Sr2PbO4 (Cmce)

This crystal was derived from Sr2SnO4 (Cmce) by replacing Sn by Pb.

Method
VASP relaxed the cell in PBEsol, with PBE PAW potentials (O, Sr_sv, Pb_d), a 520 eV cutoff, Gaussian smearing of 0.02 eV. That geometry also served for the hybrid HSE06 (VASP). A copy was also relaxed with the machine-learned potential SevenNet-0.

Computing times, on virtual CPUs of a shared Intel Xeon server
Method | k-points | One run
PBEsol (VASP) | 5×5×4 | 6.9 min on 1 CPU
TM (VASP) | 5×5×4 | 7.6 min on 16 CPUs
B3PW91 (VASP) | 3×3×3 | 7.8 min on 16 CPUs
HSE06 (VASP) | 3×3×3 | 8.1 min on 16 CPUs
SevenNet-0 | n/a | under 1 s on 1 CPU
One run is the wall time to compute the 14-atom cell from scratch, at fixed geometry with those k-points, plus any analysis of its bands, orbitals and charges, which differs between methods.

A machine-learned potential finds that this structure, once disturbed, distorts and gains at least 18 meV per atom. Spin-orbit coupling is left out of the properties listed below, though the crystal holds Pb.

Structure
The crystal is orthorhombic (Cmce). Its primitive cell in extended XYZ format, in Å:
14
Lattice="2.954 -6.2036 0 2.954 6.2036 0 0 0 6.1305" pbc="T T T"
O 1.477 -0.453 4.598
O 4.431 0.453 1.533
O 1.477 0.453 1.533
O 4.431 -0.453 4.598
O 2.954 2.083 3.584
O 2.954 -2.083 2.547
O 2.954 4.121 0.518
O 2.954 -4.121 5.612
Sr 2.954 1.835 6.036
Sr 2.954 -1.835 0.094
Sr 2.954 4.369 2.971
Sr 2.954 -4.369 3.16
Pb 2.954 0 3.065
Pb 0 0 0

Properties
Property | Method and value
Band gap (eV) | PBEsol gives 1.51, HSE06 gives 2.63
Formation energy (eV/atom) | PBEsol gives −2.113, SevenNet-0 gives −2.056
Volume per atom (Å³) | PBEsol gives 16.05, SevenNet-0 gives 16.70
Harmonic-mean electron mass (m_e) | PBEsol gives 0.526

In PBEsol the gap is nearly direct; the valence edge is mainly O p; the conduction edge is mainly O p and Pb s.

Experiment
A sample of this composition has been made, with a cell that fits Pbam (quoted by Zhao et al., 2015).

Stability
At 0 K, PBEsol finds it unstable, with imaginary vibration at the zone centre (down to 83i cm⁻¹).